Relaxed structures: MgBeSnPbAs4

In MgBeSnPbAs4, every Sn atom was replaced by Si or Ge. Each began in the structure of MgBeSnPbAs4, and the atoms and the lattice relaxed within its symmetry.

MgBeSnPbAs4 (C2), relaxed in HSE06 (VASP):
{"group": "C2", "cell": {"a": 8.253, "b": 11.854, "c": 13.052, "beta": 108.37}, "sites": [["As", "4c", 0.0514, 0.869, 0.1661], ["As", "4c", 0.0755, 0.1313, 0.6447], ["As", "4c", 0.0901, 0.6328, 0.6817], ["As", "4c", 0.12, 0.3669, 0.1736], ["As", "4c", 0.2248, 0.364, 0.4997], ["As", "4c", 0.2461, 0.6361, 0.9764], ["Be", "2b", 0, 0.2498, 0.5], ["Be", "4c", 0.1636, 0.7503, 0.8291], ["Mg", "2a", 0, 0, 0], ["Mg", "4c", 0.1671, 0.5, 0.3369], ["Pb", "2a", 0, 0.5005, 0], ["Pb", "4c", 0.1654, 0.2502, 0.833], ["Sn", "2b", 0, 0.7492, 0.5], ["Sn", "4c", 0.1656, 0.9996, 0.3347]]}

MgBeSnPbAs4 (C2), relaxed in r2SCAN (VASP):
{"group": "C2", "cell": {"a": 8.285, "b": 11.878, "c": 13.089, "beta": 108.42}, "sites": [["As", "4c", 0.0508, 0.8697, 0.1657], ["As", "4c", 0.0761, 0.1306, 0.6443], ["As", "4c", 0.0895, 0.6323, 0.6814], ["As", "4c", 0.1211, 0.367, 0.1745], ["As", "4c", 0.2248, 0.364, 0.4995], ["As", "4c", 0.2467, 0.636, 0.9756], ["Be", "2b", 0, 0.2498, 0.5], ["Be", "4c", 0.1632, 0.7506, 0.8287], ["Mg", "2a", 0, 0.0002, 0], ["Mg", "4c", 0.1669, 0.4999, 0.3372], ["Pb", "2a", 0, 0.5006, 0], ["Pb", "4c", 0.1654, 0.2502, 0.8331], ["Sn", "2b", 0, 0.7492, 0.5], ["Sn", "4c", 0.1654, 0.9998, 0.3347]]}

MgBePbSiAs4 (C2), relaxed in PBEsol (GPAW):
{"group": "C2", "cell": {"a": 8.102, "b": 11.314, "c": 12.849, "beta": 108.28}, "sites": [["As", "4c", 0.0582, 0.8802, 0.1798], ["As", "4c", 0.0613, 0.1212, 0.6428], ["As", "4c", 0.1017, 0.6286, 0.6635], ["As", "4c", 0.1259, 0.3714, 0.1797], ["As", "4c", 0.243, 0.6433, 0.969], ["As", "4c", 0.2497, 0.8569, 0.4857], ["Be", "2b", 0, 0.2478, 0.5], ["Be", "4c", 0.154, 0.7513, 0.8144], ["Mg", "2a", 0, 0.0003, 0], ["Mg", "4c", 0.1678, 0.4998, 0.3495], ["Pb", "2a", 0, 0.5025, 0], ["Pb", "4c", 0.1631, 0.2509, 0.8312], ["Si", "2b", 0, 0.746, 0.5], ["Si", "4c", 0.164, 0.998, 0.3399]]}

MgBePbSiAs4 (C2), relaxed in r2SCAN (VASP):
{"group": "C2", "cell": {"a": 8.133, "b": 11.326, "c": 12.895, "beta": 108.31}, "sites": [["As", "4c", 0.0594, 0.8812, 0.1802], ["As", "4c", 0.0605, 0.1201, 0.6435], ["As", "4c", 0.1006, 0.6281, 0.6626], ["As", "4c", 0.1239, 0.3718, 0.18], ["As", "4c", 0.2431, 0.6425, 0.9696], ["As", "4c", 0.2485, 0.8577, 0.4859], ["Be", "2b", 0, 0.2464, 0.5], ["Be", "4c", 0.1556, 0.7523, 0.8151], ["Mg", "2a", 0, 0.001, 0], ["Mg", "4c", 0.1686, 0.4999, 0.3493], ["Pb", "2a", 0, 0.5024, 0], ["Pb", "4c", 0.1636, 0.2506, 0.8312], ["Si", "2b", 0, 0.746, 0.5], ["Si", "4c", 0.1647, 0.9979, 0.34]]}

MgBePbGeAs4 (C2), relaxed in PBEsol (GPAW):
{"group": "C2", "cell": {"a": 8.137, "b": 11.507, "c": 12.891, "beta": 108.35}, "sites": [["As", "4c", 0.0542, 0.8764, 0.1752], ["As", "4c", 0.0649, 0.1247, 0.643], ["As", "4c", 0.0969, 0.6296, 0.6695], ["As", "4c", 0.1239, 0.3696, 0.1779], ["As", "4c", 0.2412, 0.3592, 0.5096], ["As", "4c", 0.2434, 0.6415, 0.9705], ["Be", "2b", 0, 0.2485, 0.5], ["Be", "4c", 0.1575, 0.7509, 0.8181], ["Ge", "2b", 0, 0.7469, 0.5], ["Ge", "4c", 0.165, 0.9986, 0.338], ["Mg", "2a", 0, 0.0008, 0], ["Mg", "4c", 0.1688, 0.4996, 0.3457], ["Pb", "2a", 0, 0.5018, 0], ["Pb", "4c", 0.1647, 0.2508, 0.8318]]}

MgBePbGeAs4 (C2), relaxed in r2SCAN (VASP):
{"group": "C2", "cell": {"a": 8.174, "b": 11.515, "c": 12.936, "beta": 108.37}, "sites": [["As", "4c", 0.0558, 0.8771, 0.1755], ["As", "4c", 0.0644, 0.1235, 0.6439], ["As", "4c", 0.0959, 0.6293, 0.6686], ["As", "4c", 0.1223, 0.3703, 0.1782], ["As", "4c", 0.2423, 0.3598, 0.5096], ["As", "4c", 0.2438, 0.6406, 0.971], ["Be", "2b", 0, 0.2471, 0.5], ["Be", "4c", 0.1587, 0.7519, 0.8186], ["Ge", "2b", 0, 0.7471, 0.5], ["Ge", "4c", 0.1657, 0.9985, 0.338], ["Mg", "2a", 0, 0.0013, 0], ["Mg", "4c", 0.1694, 0.4997, 0.3457], ["Pb", "2a", 0, 0.5021, 0], ["Pb", "4c", 0.1648, 0.2506, 0.8318]]}

MgBePbGeAs4 (C2), held on the lattice of MgBeSnPbAs4, relaxed in HSE06 (VASP):
{"group": "C2", "cell": {"a": 8.253, "b": 11.854, "c": 13.052, "beta": 108.38}, "sites": [["As", "4c", 0.0579, 0.8765, 0.1761], ["As", "4c", 0.0636, 0.1239, 0.6448], ["As", "4c", 0.0963, 0.6297, 0.6687], ["As", "4c", 0.1202, 0.3699, 0.1765], ["As", "4c", 0.2427, 0.3603, 0.5091], ["As", "4c", 0.243, 0.6404, 0.9733], ["Be", "2b", 0, 0.2462, 0.5], ["Be", "4c", 0.1603, 0.752, 0.8203], ["Ge", "2b", 0, 0.7468, 0.5], ["Ge", "4c", 0.1661, 0.9982, 0.3384], ["Mg", "2a", 0, 0.002, 0], ["Mg", "4c", 0.17, 0.4996, 0.3446], ["Pb", "2a", 0, 0.5023, 0], ["Pb", "4c", 0.1641, 0.2509, 0.8312]]}

MgBePbGeAs4 (C2), held on the lattice of MgBeSnPbAs4, relaxed in PBEsol (GPAW):
{"group": "C2", "cell": {"a": 8.243, "b": 11.865, "c": 13.018, "beta": 108.41}, "sites": [["As", "4c", 0.055, 0.8767, 0.1756], ["As", "4c", 0.0632, 0.1244, 0.643], ["As", "4c", 0.0966, 0.6296, 0.6694], ["As", "4c", 0.1232, 0.3693, 0.1774], ["As", "4c", 0.2412, 0.3595, 0.5091], ["As", "4c", 0.2421, 0.6415, 0.9713], ["Be", "2b", 0, 0.2478, 0.5], ["Be", "4c", 0.1585, 0.7509, 0.8189], ["Ge", "2b", 0, 0.7468, 0.5], ["Ge", "4c", 0.1656, 0.9983, 0.3385], ["Mg", "2a", 0, 0.0021, 0], ["Mg", "4c", 0.1702, 0.4998, 0.3452], ["Pb", "2a", 0, 0.5013, 0], ["Pb", "4c", 0.1644, 0.251, 0.8311]]}

MgBePbGeAs4 (C2), held on the lattice of MgBeSnPbAs4, relaxed in r2SCAN (VASP):
{"group": "C2", "cell": {"a": 8.285, "b": 11.879, "c": 13.089, "beta": 108.42}, "sites": [["As", "4c", 0.0569, 0.8775, 0.1758], ["As", "4c", 0.064, 0.123, 0.6443], ["As", "4c", 0.0957, 0.6292, 0.6684], ["As", "4c", 0.1211, 0.3699, 0.1775], ["As", "4c", 0.2428, 0.3601, 0.5091], ["As", "4c", 0.2434, 0.6405, 0.9721], ["Be", "2b", 0, 0.2459, 0.5], ["Be", "4c", 0.16, 0.7524, 0.8197], ["Ge", "2b", 0, 0.7466, 0.5], ["Ge", "4c", 0.1658, 0.9984, 0.3384], ["Mg", "2a", 0, 0.0026, 0], ["Mg", "4c", 0.1699, 0.4993, 0.3451], ["Pb", "2a", 0, 0.5023, 0], ["Pb", "4c", 0.1645, 0.251, 0.8313]]}
